Relaxed structures from a DFT study of N on F's site in YOF (R-3m)

They can include metastable forms and reference structures, such as a clean host or a free molecule. Learned potentials proposed many of the starting structures, and made any amorphous part.

A periodic cell (F43NO44Y44, charge +3, atomic moments summing to 0.8 μB), relaxed in r2SCAN:
132
Lattice="-1.8981 -1.0959 12.5995 -11.3886 2.1917 -6.2998 3.7962 -10.9587 -6.2998" pbc="T T T"
O -7.579 -8.766 -10.291
O -7.582 -4.396 -8.562
O -5.701 -7.683 -8.543
Y -7.598 -8.755 -8.031
Y -3.785 -8.769 -8.033
Y -5.687 -5.48 -7.991
F -9.491 -3.13 -7.057
F -3.797 -6.589 -6.951
F -1.955 -9.843 -6.92
F -7.615 -6.565 -6.931
F -9.556 -5.337 -5.655
F 0.059 -8.801 -5.631
F -1.876 -5.447 -5.614
F -7.599 -2.141 -5.622
F -9.475 1.125 -5.603
N -7.409 -8.794 -5.401
F -3.785 -8.708 -5.435
F -5.688 -5.569 -5.413
O -6.387 -8.109 -4.78
Y -1.776 -9.878 -4.552
Y 1.939 -9.866 -4.569
Y 0.045 -6.61 -4.567
Y -3.636 -6.466 -4.646
Y -7.8 -6.347 -4.614
Y -9.544 -3.203 -4.571
Y -5.694 -3.261 -4.547
Y -7.587 -0.003 -4.537
O -1.835 -7.652 -4.02
O 1.924 -7.68 -4.008
O -3.746 -4.351 -3.992
O -7.647 -4.272 -4
O -9.517 -1.057 -4.002
O -5.709 -1.104 -3.977
O -3.975 -6.701 -2.474
O -5.694 -9.861 -2.427
O -7.498 -6.599 -2.395
O 1.918 -9.851 -2.288
O -1.876 -9.846 -2.279
O 0.007 -6.56 -2.28
O -9.504 -3.267 -2.285
O -5.701 -3.299 -2.265
O -1.865 -3.279 -2.286
O -11.387 0.025 -2.255
O -7.586 -0.011 -2.282
O -3.821 0.013 -2.24
Y -9.488 -7.656 -1.771
Y -1.897 -7.678 -1.758
Y 0.005 -4.357 -1.768
Y 0.02 -10.943 -1.731
Y 1.892 -7.658 -1.747
Y -7.596 -4.361 -1.725
Y -3.811 -4.385 -1.74
Y -9.494 -1.087 -1.746
Y -5.697 -1.099 -1.692
Y -1.91 -1.101 -1.712
Y -5.721 -7.69 -1.575
F -1.987 -5.522 -0.777
F -7.591 -8.752 -0.671
F -3.827 -8.787 -0.687
F -0.002 -8.747 -0.685
F -9.422 -5.518 -0.734
F -5.656 -5.52 -0.67
F -3.757 -2.23 -0.712
F 0.047 -2.169 -0.672
F -7.641 -2.181 -0.625
F -9.392 1.042 -0.63
F -0.058 -4.373 0.644
F -0.103 -10.917 0.68
F -9.452 -7.676 0.686
F -5.702 -7.687 0.7
F -1.934 -7.657 0.669
F -7.547 -4.427 0.688
F -3.784 -4.382 0.695
F -5.625 -1.149 0.67
F -1.886 -1.098 0.679
F -9.549 -1.132 0.859
O -11.342 0.921 1.453
Y -11.376 -2.394 1.642
Y -0.097 -8.701 1.724
Y -1.919 -5.454 1.735
Y -9.104 0.876 1.686
Y -7.59 -8.763 1.8
Y -3.798 -8.766 1.769
Y -9.444 -5.537 1.753
Y -5.664 -5.489 1.784
Y -7.517 -2.312 1.768
Y -3.776 -2.201 1.75
Y -0.024 -2.176 1.758
O -5.695 -9.86 2.323
O -1.925 -9.851 2.315
O 1.806 -9.777 2.257
O -7.556 -6.589 2.348
O -3.789 -6.581 2.309
O -0.031 -6.538 2.287
O -9.472 -3.363 2.295
O -5.653 -3.321 2.339
O -1.887 -3.275 2.323
O -7.375 -0.142 2.336
O -3.747 -0.004 2.306
O -11.366 -1.959 3.817
O -3.796 -8.762 4.037
O -0.008 -8.756 4.012
O -1.896 -5.462 4.015
O -3.78 -2.178 4.038
O -5.665 -5.48 4.073
O -7.582 -2.243 4.053
Y -0.002 -6.574 4.543
Y -1.898 -9.853 4.584
Y -3.765 -6.57 4.574
Y -9.475 -3.284 4.558
Y -5.66 -3.299 4.623
Y -1.889 -3.272 4.579
Y -7.529 -0.041 4.609
Y -11.375 0.045 4.732
F 0.091 -10.98 5.566
F -1.894 -7.663 5.635
F -0.006 -4.373 5.634
F -9.492 -1.053 5.607
F -5.708 -1.093 5.626
F -7.608 -4.452 5.683
F -3.71 -4.326 5.694
F -1.899 -1.043 5.676
F 0.054 -6.623 6.954
F -5.708 -3.285 7.001
F -7.613 -0.001 7.001
F -1.772 -3.199 7.213
Y -2.175 -0.993 8.001
Y -3.771 -4.348 8.057
Y -5.775 -1.083 8.068
O -1.873 -5.53 8.57
O -3.894 -2.17 8.618
O -1.804 -1.138 10.205

A periodic cell (F43NO44Y44, charge +4), relaxed in r2SCAN:
132
Lattice="-1.8981 -1.0959 12.5995 -11.3886 2.1917 -6.2998 3.7962 -10.9587 -6.2998" pbc="T T T"
O -7.593 -8.729 -10.381
O -7.579 -4.379 -8.572
O -5.673 -7.713 -8.549
Y -7.638 -8.693 -8.144
Y -3.699 -8.677 -8.056
Y -5.665 -5.469 -8.014
F -1.863 -9.81 -7.004
F -3.755 -6.568 -6.978
F -9.503 -3.34 -6.972
F -7.629 -6.612 -6.929
F -6.858 -9.169 -6.142
F -3.905 -8.851 -5.715
F 0.057 -8.757 -5.671
F -5.657 -5.468 -5.617
F -1.864 -5.468 -5.64
F -7.599 -2.176 -5.613
F -9.464 1.079 -5.558
F -9.491 -5.749 -5.364
Y -1.884 -9.861 -4.608
Y 1.886 -9.841 -4.61
Y -3.774 -6.555 -4.577
Y 0.007 -6.59 -4.597
Y -7.428 -6.453 -4.579
Y -9.48 -3.269 -4.591
Y -5.695 -3.227 -4.554
Y -5.558 -9.808 -4.467
Y -7.622 0.017 -4.498
O -1.913 -7.679 -4.075
O -8.851 -8.249 -4.046
O 1.909 -7.653 -4.016
O -5.663 -7.648 -3.972
O -3.811 -4.381 -4.003
O -7.557 -4.34 -4.023
O -9.499 -1.113 -3.997
O -5.756 -1.045 -3.943
N -8.265 -9.208 -3.156
O -1.889 -9.833 -2.318
O 1.868 -9.829 -2.348
O -3.799 -6.564 -2.298
O -7.618 -6.511 -2.285
O -0.007 -6.548 -2.339
O -9.491 -3.309 -2.333
O -1.902 -3.28 -2.293
O -5.71 -3.237 -2.259
O -11.342 0.046 -2.279
O -3.812 0.017 -2.288
O -5.651 -9.915 -2.236
O -7.71 0.074 -2.166
Y -0.023 -10.911 -1.82
Y 1.887 -7.655 -1.778
Y -1.907 -7.642 -1.782
Y -0.004 -4.368 -1.759
Y -9.533 -1.165 -1.757
Y -5.691 -7.655 -1.705
Y -3.82 -4.387 -1.721
Y -7.578 -4.332 -1.714
Y -5.742 -1.059 -1.682
Y -2.006 -1.144 -1.711
Y -9.437 -7.507 -1.543
F 0.013 -2.025 -0.769
F -3.792 -8.754 -0.695
F 0.004 -8.702 -0.717
F -5.689 -5.477 -0.697
F -1.885 -5.455 -0.707
F -9.524 -5.423 -0.66
F -3.797 -2.16 -0.713
F -7.62 -8.785 -0.606
F -7.706 -2.162 -0.615
F -1.933 -7.635 0.648
F 0.016 -4.277 0.615
F -1.917 -1.085 0.649
F 0.069 -10.806 0.723
F -5.707 -7.654 0.682
F -9.481 -7.604 0.697
F -7.579 -4.403 0.692
F -3.805 -4.335 0.67
F -5.701 -1.1 0.663
F -9.748 -0.86 0.752
Y -0.17 -8.633 1.629
Y -3.818 -8.723 1.701
Y -5.69 -5.459 1.744
Y -1.931 -5.415 1.682
Y -11.366 -2.353 1.678
Y -3.804 -2.176 1.73
Y 0.002 -2.168 1.726
Y -7.559 -8.745 1.775
Y -9.455 -5.474 1.775
Y -7.549 -2.198 1.769
O -0.043 -6.508 2.222
O -3.805 0.02 2.248
O -5.666 -9.842 2.294
O -1.924 -9.837 2.265
O -7.572 -6.581 2.333
O -3.793 -6.54 2.268
O -9.466 -3.275 2.283
O -5.689 -3.272 2.31
O -1.88 -3.247 2.275
O -7.541 -0.017 2.3
O -11.607 0.598 2.399
O 0.165 -8.803 3.838
O -11.353 -2.08 3.931
O -3.739 -8.723 3.985
O -5.67 -5.461 4.03
O -1.889 -5.448 3.973
O -3.782 -2.166 3.998
O -7.575 -2.185 4.052
Y -1.858 -9.844 4.526
Y -0.001 -6.563 4.495
Y -3.768 -6.542 4.543
Y -1.884 -3.289 4.493
Y -9.45 -3.291 4.585
Y -5.67 -3.282 4.588
Y -7.523 0 4.599
Y -11.245 -0.044 4.79
F 0.107 -10.973 5.53
F -1.796 -7.683 5.537
F -1.907 -1.048 5.534
F -7.595 -4.388 5.625
F 0.022 -4.438 5.58
F -3.745 -4.314 5.656
F -9.485 -1.119 5.68
F -5.613 -1.043 5.659
F 0.006 -6.572 6.997
F -5.743 -3.258 7
F -1.756 -3.305 6.979
F -7.606 -0.004 6.985
Y -2.23 -1.301 7.67
Y -3.842 -4.459 8.033
Y -5.807 -1.072 8.048
O -1.893 -5.474 8.572
O -3.881 -2.227 8.57
O -1.81 -0.966 10.16

A periodic cell (F21NO22Y22, charge +4), relaxed in r2SCAN:
66
Lattice="7.5924 -6.5752 0 -7.5924 -2.1917 6.2998 -1.8981 -7.6711 -6.2998" pbc="T T T"
F 0.001 -8.684 -5.658
Y -1.834 -9.697 -4.588
Y 3.827 -13.123 -4.512
Y 1.868 -9.871 -4.517
O 1.915 -14.149 -3.995
O 0.011 -10.901 -4.024
O -1.868 -7.591 -3.975
O 3.751 -10.951 -3.944
O 1.823 -7.742 -3.94
O -0.203 -13.203 -2.465
O -1.889 -9.818 -2.312
O 0.012 -6.53 -2.26
O 5.657 -9.854 -2.203
O -5.732 -9.788 -2.25
O 1.844 -9.849 -2.2
O -3.806 -6.562 -2.241
Y -0.074 -10.956 -1.775
Y -1.895 -7.631 -1.77
Y 0.027 -4.366 -1.758
Y -3.796 -10.861 -1.717
Y 3.745 -10.944 -1.708
Y -5.739 -7.626 -1.743
Y 1.854 -7.644 -1.69
Y 5.687 -7.628 -1.722
Y -1.932 -14.218 -1.555
F 0.094 -2.212 -0.759
F 1.777 -12.127 -0.706
F -5.703 -12.049 -0.705
F -1.949 -12.034 -0.672
F -3.703 -8.75 -0.584
F -0.118 -8.701 -0.568
F -7.564 -8.592 -0.6
F 3.716 -8.625 -0.59
F -1.871 -5.523 -0.571
F 1.923 -5.435 -0.647
F 5.774 -7.552 0.612
F -1.939 -14.22 0.712
F -3.853 -11.044 0.681
F -0.018 -11.022 0.667
F -3.869 -4.413 0.737
F 3.83 -4.344 0.679
F 0.038 -4.377 0.81
F -5.552 -7.632 0.909
F 1.698 -7.537 0.94
N -1.96 -7.508 1.285
O -3.036 -6.901 1.625
Y -1.921 -4.874 1.648
Y -3.924 -9.078 1.721
Y 0.078 -9.043 1.718
O -0.884 -6.931 1.669
Y -5.833 -5.475 1.651
Y 2.032 -5.34 1.665
Y -1.964 -12.109 1.792
Y -7.579 -8.739 1.764
Y 3.713 -8.598 1.756
O -1.911 -9.926 2.298
O 1.93 -9.918 2.294
O -7.642 -6.54 2.309
O -1.931 -2.926 2.305
O -5.519 -5.589 3.837
O -1.903 -5.408 3.815
O -3.815 -8.65 3.916
O 0.031 -8.646 3.937
Y -5.649 -3.294 4.562
Y -3.739 -6.544 4.695
F -1.905 -7.595 5.605

A periodic cell (F21NO22Y22, charge +1, atomic moments summing to 0.7 μB), relaxed in r2SCAN:
66
Lattice="7.5924 -6.5752 0 -7.5924 -2.1917 6.2998 -1.8981 -7.6711 -6.2998" pbc="T T T"
F -0.028 -8.786 -5.64
Y 1.906 -9.863 -4.579
Y 3.779 -13.158 -4.536
Y -1.876 -9.88 -4.548
O 3.814 -10.987 -4.024
O 0.018 -10.938 -3.993
O -1.932 -7.691 -3.98
O 1.792 -7.682 -4.023
O 5.688 -9.69 -2.432
O 0.008 -13.131 -2.292
O -5.694 -9.869 -2.296
O -1.891 -9.87 -2.263
O 1.944 -9.861 -2.321
O -3.801 -6.556 -2.26
O -0.027 -6.569 -2.283
Y -5.711 -7.668 -1.753
Y 1.903 -7.664 -1.77
Y -0.007 -4.362 -1.752
Y -3.798 -10.963 -1.734
Y 0.022 -10.948 -1.733
Y 3.8 -10.927 -1.747
Y -1.91 -7.69 -1.711
Y 5.695 -7.614 -1.609
F -1.906 -12.075 -0.693
F -5.668 -12.046 -0.684
F 1.879 -11.986 -0.661
F -7.647 -8.79 -0.724
F -3.884 -8.788 -0.718
F 0.109 -8.784 -0.726
F 3.826 -8.759 -0.685
F -1.881 -5.522 -0.651
F 1.915 -5.474 -0.741
F -0.04 -2.185 -0.675
F -5.802 -7.63 0.64
F 1.994 -7.619 0.646
F -1.911 -14.256 0.677
F 5.703 -7.665 0.68
F -3.749 -4.373 0.654
F 0.024 -4.37 0.665
F 3.794 -4.376 0.672
F -3.755 -10.933 0.779
F -0.067 -10.922 0.778
N -1.9 -8.076 0.929
Y -1.905 -12.162 1.642
O -1.902 -9.227 1.732
Y -7.663 -8.794 1.741
Y 3.852 -8.778 1.744
Y -4.037 -8.66 1.663
Y 0.236 -8.659 1.662
Y -1.9 -5.495 1.738
Y -5.731 -5.438 1.725
Y 1.934 -5.431 1.723
O 1.992 -9.866 2.281
O -7.624 -6.599 2.286
O 3.808 -6.572 2.295
O -3.869 -6.519 2.284
O 0.063 -6.522 2.28
O -1.869 -3.305 2.303
O -3.755 -8.799 3.927
O -0.043 -8.808 3.926
O -5.727 -5.465 4.014
O -1.902 -5.505 3.993
Y -3.808 -6.573 4.545
Y 0.005 -6.581 4.525
Y -5.698 -3.288 4.563
F -1.902 -7.664 5.627

A periodic cell (F21NO22Y22, charge +3, atomic moments summing to 0.8 μB), relaxed in r2SCAN:
66
Lattice="7.5924 -6.5752 0 -7.5924 -2.1917 6.2998 -1.8981 -7.6711 -6.2998" pbc="T T T"
F 0.003 -8.744 -5.646
Y -1.842 -9.769 -4.567
Y 3.842 -13.183 -4.507
Y 1.892 -9.908 -4.527
O 0.031 -10.953 -4.02
O 3.772 -11.007 -3.961
O -1.863 -7.654 -3.955
O 1.849 -7.776 -3.945
O -0.191 -13.264 -2.475
O -5.735 -9.859 -2.275
O -1.88 -9.87 -2.292
O 1.869 -9.901 -2.22
O 5.675 -9.885 -2.239
O -3.794 -6.61 -2.236
O 0.014 -6.589 -2.249
Y -0.049 -11.007 -1.773
Y 0.035 -4.414 -1.766
Y 3.776 -10.985 -1.72
Y -3.793 -10.928 -1.726
Y -5.723 -7.697 -1.741
Y -1.893 -7.679 -1.706
Y 1.872 -7.701 -1.692
Y 5.696 -7.687 -1.737
F 0.112 -2.279 -0.759
F 1.791 -12.176 -0.723
F -5.701 -12.102 -0.707
F -1.917 -12.092 -0.669
F 1.93 -5.471 -0.662
F -1.87 -5.436 -0.652
F -3.79 -8.822 -0.637
F -0.072 -8.794 -0.602
F -7.565 -8.683 -0.623
F 3.739 -8.698 -0.604
F 5.787 -7.623 0.616
F -1.92 -14.287 0.704
F -3.832 -11.076 0.675
F 0.002 -11.068 0.667
F -3.859 -4.415 0.726
F 3.84 -4.398 0.663
F 0.051 -4.425 0.821
F -5.606 -7.699 0.863
F 1.74 -7.595 0.9
N -2.033 -7.479 1.007
O -0.875 -7.005 1.541
Y -5.795 -5.526 1.634
Y 2.041 -5.4 1.65
Y -1.917 -5.021 1.647
Y -3.87 -9.067 1.723
Y 0.035 -9.051 1.717
Y 3.729 -8.681 1.748
O -3.131 -6.924 1.672
Y -1.941 -12.147 1.777
Y -7.569 -8.799 1.768
O -1.904 -9.984 2.286
O 1.914 -9.96 2.285
O -7.621 -6.594 2.305
O 3.829 -6.541 2.299
O -1.919 -3.028 2.304
O -5.496 -5.639 3.821
O -1.87 -5.458 3.86
O -3.806 -8.735 3.952
O 0.032 -8.715 3.957
Y -5.652 -3.346 4.546
Y -3.709 -6.607 4.652
Y -0.025 -6.607 4.729
F -1.893 -7.659 5.612

A periodic cell (F21NO22Y22, charge +4), relaxed in HSE06:
66
Lattice="7.5924 -6.5752 0 -7.5924 -2.1917 6.2998 -1.8981 -7.6711 -6.2998" pbc="T T T"
F 0.02 -8.803 -5.624
Y 3.794 -13.158 -4.496
Y -1.838 -9.854 -4.533
Y 1.938 -9.866 -4.538
Y -0.061 -6.638 -4.515
O 1.932 -14.182 -3.982
O 3.798 -11.006 -3.991
O 0.07 -10.932 -3.999
O -1.922 -7.69 -3.969
O 1.792 -7.707 -3.966
O -0.198 -13.263 -2.493
O 5.678 -9.678 -2.412
O -1.861 -9.865 -2.277
O 1.911 -9.877 -2.27
O -5.649 -9.811 -2.221
O -0.019 -6.612 -2.234
O -3.822 -6.548 -2.235
Y -0.017 -10.982 -1.79
Y -1.927 -7.665 -1.778
Y -3.74 -10.927 -1.719
Y 3.786 -10.922 -1.749
Y 1.891 -7.7 -1.738
Y -5.749 -7.648 -1.746
Y 0.016 -4.407 -1.734
Y 5.701 -7.661 -1.537
F 1.689 -12.091 -0.661
F -5.54 -12.048 -0.691
F -7.663 -8.799 -0.692
F 1.983 -5.55 -0.718
F -1.892 -5.409 -0.676
F -1.877 -12.094 -0.642
F 0.052 -8.825 -0.571
F -3.733 -8.727 -0.608
F 3.761 -8.657 -0.596
F -0.003 -2.263 -0.632
F -3.861 -4.336 0.6
F -1.921 -14.298 0.697
F -5.81 -7.699 0.678
F 5.731 -7.634 0.706
F 3.836 -4.356 0.652
F -3.634 -10.875 0.928
F 1.856 -7.576 0.921
F 0.019 -4.526 0.89
F -0.116 -10.979 0.979
N -1.741 -7.69 1.065
O -1.826 -8.867 1.455
O -0.758 -7.067 1.511
Y 2.074 -5.343 1.627
Y -1.916 -12.267 1.713
Y 0.462 -9.033 1.731
Y -4.133 -8.749 1.681
Y -2.111 -5.173 1.663
Y 3.871 -8.659 1.808
Y -5.724 -5.574 1.781
O -3.817 -6.573 2.222
O -1.898 -3.163 2.325
O 2.16 -10.004 2.386
O -7.618 -6.668 2.351
O -3.681 -8.85 3.857
O -0.016 -8.805 3.86
O -1.779 -5.512 3.853
O -5.663 -5.544 4.047
Y -3.726 -6.613 4.488
Y -5.59 -3.345 4.642
Y -0.018 -6.619 4.7
F -1.899 -7.666 5.605

A periodic cell (F21NO22Y22, charge +3, net moment 1 μB), relaxed in HSE06:
66
Lattice="7.5924 -6.5752 0 -7.5924 -2.1917 6.2998 -1.8981 -7.6711 -6.2998" pbc="T T T"
F 0.022 -8.801 -5.613
Y 3.804 -13.173 -4.478
Y -1.852 -9.866 -4.524
Y 1.945 -9.859 -4.539
Y -0.042 -6.64 -4.5
O 1.931 -14.199 -3.971
O 3.815 -11.016 -3.992
O 0.068 -10.939 -3.991
O -1.91 -7.695 -3.959
O 1.829 -7.691 -3.964
O -0.21 -13.279 -2.492
O 5.682 -9.646 -2.434
O -1.867 -9.869 -2.266
O 1.936 -9.886 -2.294
O -5.668 -9.83 -2.231
O -3.812 -6.557 -2.222
O -0.011 -6.614 -2.223
Y -0.005 -10.981 -1.785
Y -3.753 -10.934 -1.713
Y 3.798 -10.925 -1.746
Y -5.741 -7.664 -1.734
Y -1.912 -7.673 -1.719
Y 1.903 -7.704 -1.734
Y 0.008 -4.399 -1.721
Y 5.699 -7.645 -1.534
F -5.566 -12.056 -0.683
F 1.697 -12.096 -0.676
F -7.65 -8.789 -0.679
F 1.97 -5.535 -0.712
F -1.893 -5.337 -0.701
F -1.868 -12.094 -0.647
F 0.136 -8.885 -0.637
F -3.792 -8.745 -0.637
F 3.785 -8.709 -0.607
F -0.017 -2.233 -0.631
F -3.869 -4.375 0.626
F -1.909 -14.299 0.697
F -5.784 -7.683 0.696
F 5.719 -7.646 0.719
F 3.823 -4.365 0.675
F -3.661 -10.901 0.9
N -1.7 -7.667 0.86
F 1.905 -7.608 0.873
F 0.035 -4.466 0.856
F -0.096 -10.988 0.956
O -1.845 -8.898 1.404
O -0.684 -6.998 1.48
Y 2.053 -5.364 1.633
Y -1.91 -12.253 1.699
Y 0.367 -8.968 1.698
Y -4.051 -8.707 1.702
Y -2.098 -5.271 1.691
Y 3.852 -8.701 1.81
Y -5.738 -5.542 1.793
O -3.86 -6.549 2.286
O -1.903 -3.205 2.33
O 2.094 -9.969 2.376
O -7.624 -6.667 2.358
O -3.692 -8.838 3.908
O -0.025 -8.792 3.892
O -1.799 -5.512 3.906
O -5.689 -5.517 4.066
Y -3.752 -6.598 4.521
Y -5.627 -3.327 4.627
Y -0.035 -6.625 4.699
F -1.905 -7.665 5.64

A periodic cell (F21NO22Y22, charge +2, net moment 2 μB), relaxed in HSE06:
66
Lattice="7.5924 -6.5752 0 -7.5924 -2.1917 6.2998 -1.8981 -7.6711 -6.2998" pbc="T T T"
F 0.019 -8.763 -5.614
Y 3.791 -13.152 -4.553
Y -1.908 -9.833 -4.593
Y 1.894 -9.845 -4.55
O 3.766 -10.966 -3.992
O 0.01 -10.946 -4.036
O -1.894 -7.662 -4.024
O 1.886 -7.683 -3.954
O -0.135 -13.203 -2.407
O -1.912 -9.878 -2.354
O 1.851 -9.868 -2.274
O 5.665 -9.881 -2.267
O -3.826 -6.606 -2.317
O -0.006 -6.598 -2.264
O -5.676 -9.79 -2.222
Y -0.047 -10.979 -1.785
Y -1.901 -7.674 -1.816
Y -5.757 -7.63 -1.752
Y 3.746 -10.976 -1.749
Y -3.784 -10.927 -1.711
Y 1.883 -7.691 -1.701
Y 5.689 -7.678 -1.737
Y -0.017 -4.409 -1.722
F -5.68 -12.072 -0.734
F 1.832 -12.112 -0.738
F -1.911 -12.045 -0.662
F -7.64 -8.737 -0.662
F 3.764 -8.734 -0.661
F 0.012 -2.191 -0.705
F -0.133 -8.857 -0.615
F -1.998 -5.561 -0.635
F 1.88 -5.515 -0.644
F -3.484 -8.659 -0.476
F -1.936 -14.238 0.689
F 0.041 -11.101 0.714
F -3.848 -10.961 0.693
F -5.691 -7.732 0.682
F 5.688 -7.626 0.662
F 3.805 -4.373 0.658
F -3.901 -4.338 0.65
F 1.81 -7.729 0.793
F -0.082 -4.392 0.761
N -0.864 -7.086 1.265
Y 0.12 -9.149 1.738
Y 1.999 -5.377 1.656
Y -2.152 -5.183 1.704
Y -1.94 -12.104 1.773
Y -7.584 -8.788 1.759
Y -3.849 -8.833 1.794
Y 3.754 -8.674 1.757
Y -5.707 -5.602 1.763
O -0.087 -6.61 2.123
O -3.768 -6.604 2.238
O -1.898 -9.894 2.261
O -7.622 -6.621 2.329
O 3.771 -6.522 2.278
O -1.978 -3.145 2.303
O 1.994 -9.989 2.364
O 0.031 -8.744 3.942
O -1.85 -5.443 3.922
O -3.802 -8.776 4.025
O -5.691 -5.558 4.017
Y -3.768 -6.583 4.532
Y -5.659 -3.315 4.604
Y -0.028 -6.59 4.694
F -1.893 -7.648 5.578

A periodic cell (F21NO22Y22, charge +1, net moment 1 μB), relaxed in HSE06:
66
Lattice="7.5924 -6.5752 0 -7.5924 -2.1917 6.2998 -1.8981 -7.6711 -6.2998" pbc="T T T"
F 0.007 -8.76 -5.603
Y 3.779 -13.153 -4.559
Y 1.888 -9.863 -4.555
Y -1.909 -9.842 -4.576
O -0.006 -10.966 -4.03
O 3.776 -10.968 -4.004
O -1.9 -7.654 -4.016
O 1.886 -7.687 -3.972
O -0.111 -13.195 -2.372
O -1.908 -9.867 -2.333
O 1.869 -9.881 -2.291
O 5.676 -9.873 -2.289
O -3.833 -6.609 -2.318
O 0.004 -6.588 -2.284
O -5.656 -9.796 -2.21
Y -0.038 -10.972 -1.778
Y 3.768 -10.975 -1.753
Y -1.885 -7.661 -1.801
Y -5.754 -7.632 -1.75
Y -3.779 -10.931 -1.712
Y 1.877 -7.7 -1.705
Y 5.684 -7.687 -1.736
Y -0.023 -4.404 -1.727
F -5.71 -12.069 -0.699
F 1.846 -12.093 -0.719
F -1.9 -12.041 -0.669
F -0.077 -8.851 -0.688
F -7.638 -8.75 -0.679
F 3.784 -8.775 -0.672
F -1.989 -5.519 -0.707
F 1.875 -5.503 -0.658
F 0.003 -2.195 -0.688
F -3.48 -8.637 -0.464
F -1.931 -14.244 0.664
F -3.845 -10.962 0.683
F 0.039 -11.039 0.717
F -5.696 -7.725 0.671
F 1.858 -7.726 0.721
F 5.685 -7.632 0.668
F -3.857 -4.369 0.667
F -0.066 -4.376 0.706
F 3.783 -4.39 0.674
N -0.95 -7.132 1.246
Y -7.588 -8.777 1.747
Y 1.926 -5.436 1.676
Y -2.077 -5.282 1.731
Y -1.928 -12.093 1.753
Y 0.085 -9.028 1.75
Y -3.843 -8.819 1.802
Y 3.78 -8.709 1.763
Y -5.702 -5.552 1.764
O -0.073 -6.61 2.192
O -1.915 -9.891 2.268
O -7.614 -6.605 2.305
O -3.799 -6.608 2.269
O 3.757 -6.543 2.282
O -1.937 -3.164 2.315
O 2.009 -9.943 2.367
O -3.811 -8.783 4.038
O 0.009 -8.785 3.995
O -5.707 -5.53 4.018
O -1.903 -5.443 3.988
Y -3.797 -6.585 4.556
Y -0.049 -6.603 4.622
Y -5.666 -3.306 4.602
F -1.909 -7.657 5.589

A periodic cell (F21NO22Y22, net moment 2 μB), relaxed in HSE06:
66
Lattice="7.5924 -6.5752 0 -7.5924 -2.1917 6.2998 -1.8981 -7.6711 -6.2998" pbc="T T T"
F 0.006 -8.772 -5.616
Y 3.791 -13.146 -4.571
Y -1.894 -9.866 -4.569
Y 1.896 -9.868 -4.556
O 0.005 -10.954 -4
O 3.797 -10.956 -4.002
O -1.909 -7.674 -4.041
O 1.882 -7.678 -3.997
O 0.021 -13.133 -2.275
O -5.715 -9.874 -2.316
O -1.894 -9.863 -2.308
O 1.897 -9.862 -2.292
O 5.695 -9.851 -2.306
O -3.798 -6.573 -2.311
O -0.012 -6.579 -2.312
Y -1.921 -7.682 -1.771
Y 0.002 -10.951 -1.731
Y 3.798 -10.96 -1.739
Y -3.802 -10.947 -1.741
Y -5.691 -7.676 -1.746
Y 1.882 -7.673 -1.731
Y 5.689 -7.663 -1.743
Y 0.001 -4.389 -1.749
F -5.693 -12.056 -0.695
F 1.918 -12.05 -0.679
F -1.903 -12.044 -0.687
F -7.591 -8.768 -0.692
F -3.875 -8.813 -0.737
F -0.003 -8.752 -0.676
F 3.79 -8.766 -0.698
F -1.889 -5.475 -0.688
F 1.894 -5.482 -0.69
F 0.006 -2.2 -0.701
F -1.898 -14.235 0.687
F -3.807 -10.962 0.7
F 0.008 -10.958 0.69
F -5.703 -7.678 0.694
N -1.902 -7.666 0.661
F 1.902 -7.672 0.696
F 5.688 -7.681 0.67
F -3.78 -4.373 0.697
F 0.004 -4.382 0.692
F 3.797 -4.379 0.68
Y -1.895 -12.049 1.733
Y -7.602 -8.765 1.734
Y -3.836 -8.787 1.745
Y 3.797 -8.772 1.737
Y -5.69 -5.479 1.728
Y 0.018 -8.739 1.776
Y -1.864 -5.477 1.773
Y 1.915 -5.468 1.751
O 1.899 -9.872 2.3
O -1.901 -9.847 2.275
O -7.594 -6.572 2.294
O -3.784 -6.585 2.272
O 3.802 -6.575 2.294
O 0.059 -6.542 2.338
O -1.891 -3.277 2.306
O -3.811 -8.775 3.999
O 0.002 -8.766 4.014
O -5.683 -5.494 3.992
O -1.896 -5.479 4.011
Y -3.791 -6.584 4.551
Y 0.017 -6.563 4.574
Y -5.688 -3.299 4.559
F -1.901 -7.671 5.606

A periodic cell (F21NO22Y22, charge -1, net moment 1 μB), relaxed in HSE06:
66
Lattice="7.5924 -6.5752 0 -7.5924 -2.1917 6.2998 -1.8981 -7.6711 -6.2998" pbc="T T T"
F 0.007 -8.778 -5.63
Y 1.917 -9.851 -4.568
Y 3.818 -13.169 -4.544
Y -1.904 -9.867 -4.548
O 3.814 -10.979 -4.009
O 0.008 -10.946 -4.001
O -1.894 -7.688 -4.026
O 1.879 -7.672 -4.008
O 0.035 -13.137 -2.277
O -5.727 -9.881 -2.325
O -1.893 -9.882 -2.281
O 1.938 -9.876 -2.331
O 5.691 -9.853 -2.3
O -3.788 -6.586 -2.279
O 0 -6.575 -2.281
Y -3.808 -10.977 -1.766
Y 1.915 -7.669 -1.771
Y 5.69 -7.656 -1.76
Y 0.024 -10.954 -1.745
Y 3.807 -10.967 -1.746
Y -5.685 -7.685 -1.744
Y -1.892 -7.702 -1.651
Y -0.012 -4.382 -1.733
F -3.897 -8.85 -0.756
F 0.118 -8.828 -0.755
F -5.691 -12.055 -0.705
F -1.907 -12.07 -0.699
F 1.91 -12.033 -0.684
F -7.592 -8.77 -0.691
F 3.787 -8.761 -0.703
F 1.909 -5.472 -0.697
F -1.893 -5.449 -0.692
F -0.027 -2.174 -0.681
F -1.884 -14.246 0.693
F -3.797 -10.98 0.69
F -0.023 -10.974 0.673
F -5.698 -7.654 0.678
N -1.902 -7.688 0.702
F 5.676 -7.678 0.683
F 1.904 -7.643 0.686
F -3.791 -4.381 0.679
F 0.016 -4.385 0.684
F 3.798 -4.374 0.697
Y -1.9 -12.043 1.738
Y 3.789 -8.785 1.734
Y -3.755 -8.688 1.702
Y -0.047 -8.685 1.701
Y -1.902 -5.57 1.742
Y -5.724 -5.454 1.748
Y -7.6 -8.781 1.761
Y 1.921 -5.464 1.753
O -1.901 -9.872 2.283
O 1.892 -9.861 2.281
O -7.601 -6.582 2.305
O 3.811 -6.578 2.3
O -3.877 -6.519 2.349
O -1.898 -3.285 2.3
O 0.073 -6.52 2.351
O -3.783 -8.746 3.995
O -0.019 -8.745 4
O -5.736 -5.457 4.028
O -1.902 -5.513 4.006
Y -5.722 -3.275 4.536
Y -3.817 -6.564 4.567
Y 0.012 -6.564 4.571
F -1.899 -7.671 5.634
